Relaxed structures: Ag2ZnSnS4

Hydrostatic pressure was applied to Ag2ZnSnS4. The atoms and the lattice relaxed at each pressure.

Ag2ZnSnS4 (I-4), relaxed in LDA (GPAW):
{"group": "I-4", "cell": {"a": 5.64, "c": 10.805}, "sites": [["Ag", "2a", 0, 0, 0], ["Ag", "2d", 0, 0.5, 0.75], ["S", "8g", 0.2323, 0.7584, 0.3798], ["Sn", "2c", 0, 0.5, 0.25], ["Zn", "2b", 0, 0, 0.5]]}

Ag2ZnSnS4 (I-4), relaxed in LC-ωPBE (our DFT code):
{"group": "I-4", "cell": {"a": 5.774, "c": 10.755}, "sites": [["Ag", "2a", 0, 0, 0], ["Ag", "2d", 0, 0.5, 0.75], ["S", "8g", 0.2193, 0.7528, 0.3775], ["Sn", "2c", 0, 0.5, 0.25], ["Zn", "2b", 0, 0, 0.5]]}

Ag2ZnSnS4 (I-4), at 2 GPa, relaxed in HSE06 (our DFT code):
{"group": "I-4", "cell": {"a": 5.781, "c": 10.796}, "sites": [["Ag", "2a", 0, 0, 0], ["Ag", "2d", 0, 0.5, 0.75], ["S", "8g", 0.2239, 0.7538, 0.3781], ["Sn", "2c", 0, 0.5, 0.25], ["Zn", "2b", 0, 0, 0.5]]}

Ag2ZnSnS4 (I-4), at 2 GPa, relaxed in PBEsol (our DFT code):
{"group": "I-4", "cell": {"a": 5.67, "c": 10.778}, "sites": [["Ag", "2a", 0, 0, 0], ["Ag", "2d", 0, 0.5, 0.75], ["S", "8g", 0.2321, 0.7579, 0.3797], ["Sn", "2c", 0, 0.5, 0.25], ["Zn", "2b", 0, 0, 0.5]]}

Ag2ZnSnS4 (I-4), at 2 GPa, relaxed in r2SCAN (our DFT code):
{"group": "I-4", "cell": {"a": 5.769, "c": 10.718}, "sites": [["Ag", "2a", 0, 0, 0], ["Ag", "2d", 0, 0.5, 0.75], ["S", "8g", 0.2254, 0.756, 0.379], ["Sn", "2c", 0, 0.5, 0.25], ["Zn", "2b", 0, 0, 0.5]]}

Ag2ZnSnS4 (I-4), at 2 GPa, relaxed in LC-ωPBE (our DFT code):
{"group": "I-4", "cell": {"a": 5.726, "c": 10.636}, "sites": [["Ag", "2a", 0, 0, 0], ["Ag", "2d", 0, 0.5, 0.75], ["S", "8g", 0.2211, 0.7536, 0.3779], ["Sn", "2c", 0, 0.5, 0.25], ["Zn", "2b", 0, 0, 0.5]]}

Ag2ZnSnS4 (I-4), at 4 GPa, relaxed in HSE06 (our DFT code):
{"group": "I-4", "cell": {"a": 5.737, "c": 10.662}, "sites": [["Ag", "2a", 0, 0, 0], ["Ag", "2d", 0, 0.5, 0.75], ["S", "8g", 0.2254, 0.7546, 0.3784], ["Sn", "2c", 0, 0.5, 0.25], ["Zn", "2b", 0, 0, 0.5]]}

Ag2ZnSnS4 (I-4), at 4 GPa, relaxed in PBEsol (our DFT code):
{"group": "I-4", "cell": {"a": 5.632, "c": 10.655}, "sites": [["Ag", "2a", 0, 0, 0], ["Ag", "2d", 0, 0.5, 0.75], ["S", "8g", 0.2328, 0.7585, 0.38], ["Sn", "2c", 0, 0.5, 0.25], ["Zn", "2b", 0, 0, 0.5]]}

Ag2ZnSnS4 (I-4), at 4 GPa, relaxed in r2SCAN (our DFT code):
{"group": "I-4", "cell": {"a": 5.731, "c": 10.575}, "sites": [["Ag", "2a", 0, 0, 0], ["Ag", "2d", 0, 0.5, 0.75], ["S", "8g", 0.2266, 0.7566, 0.3793], ["Sn", "2c", 0, 0.5, 0.25], ["Zn", "2b", 0, 0, 0.5]]}

Ag2ZnSnS4 (I-4), at 4 GPa, relaxed in LC-ωPBE (our DFT code):
{"group": "I-4", "cell": {"a": 5.687, "c": 10.521}, "sites": [["Ag", "2a", 0, 0, 0], ["Ag", "2d", 0, 0.5, 0.75], ["S", "8g", 0.2225, 0.7542, 0.3782], ["Sn", "2c", 0, 0.5, 0.25], ["Zn", "2b", 0, 0, 0.5]]}

Ag2ZnSnS4 (I-4), at 8 GPa, relaxed in HSE06 (our DFT code):
{"group": "I-4", "cell": {"a": 5.679, "c": 10.376}, "sites": [["Ag", "2a", 0, 0, 0], ["Ag", "2d", 0, 0.5, 0.75], ["S", "8g", 0.2275, 0.7557, 0.3791], ["Sn", "2c", 0, 0.5, 0.25], ["Zn", "2b", 0, 0, 0.5]]}

Ag2ZnSnS4 (I-4), at 8 GPa, relaxed in PBEsol (our DFT code):
{"group": "I-4", "cell": {"a": 5.581, "c": 10.395}, "sites": [["Ag", "2a", 0, 0, 0], ["Ag", "2d", 0, 0.5, 0.75], ["S", "8g", 0.2339, 0.7593, 0.3805], ["Sn", "2c", 0, 0.5, 0.25], ["Zn", "2b", 0, 0, 0.5]]}

Ag2ZnSnS4 (I-4), at 8 GPa, relaxed in r2SCAN (our DFT code):
{"group": "I-4", "cell": {"a": 5.692, "c": 10.239}, "sites": [["Ag", "2a", 0, 0, 0], ["Ag", "2d", 0, 0.5, 0.75], ["S", "8g", 0.2283, 0.7575, 0.38], ["Sn", "2c", 0, 0.5, 0.25], ["Zn", "2b", 0, 0, 0.5]]}

Ag2ZnSnS4 (I-4), at 8 GPa, relaxed in LDA (GPAW):
{"group": "I-4", "cell": {"a": 5.514, "c": 10.361}, "sites": [["Ag", "2a", 0, 0, 0], ["Ag", "2d", 0, 0.5, 0.75], ["S", "8g", 0.2344, 0.7602, 0.3807], ["Sn", "2c", 0, 0.5, 0.25], ["Zn", "2b", 0, 0, 0.5]]}

Ag2ZnSnS4 (I-4), at 8 GPa, relaxed in LC-ωPBE (our DFT code):
{"group": "I-4", "cell": {"a": 5.634, "c": 10.274}, "sites": [["Ag", "2a", 0, 0, 0], ["Ag", "2d", 0, 0.5, 0.75], ["S", "8g", 0.2247, 0.7553, 0.3788], ["Sn", "2c", 0, 0.5, 0.25], ["Zn", "2b", 0, 0, 0.5]]}
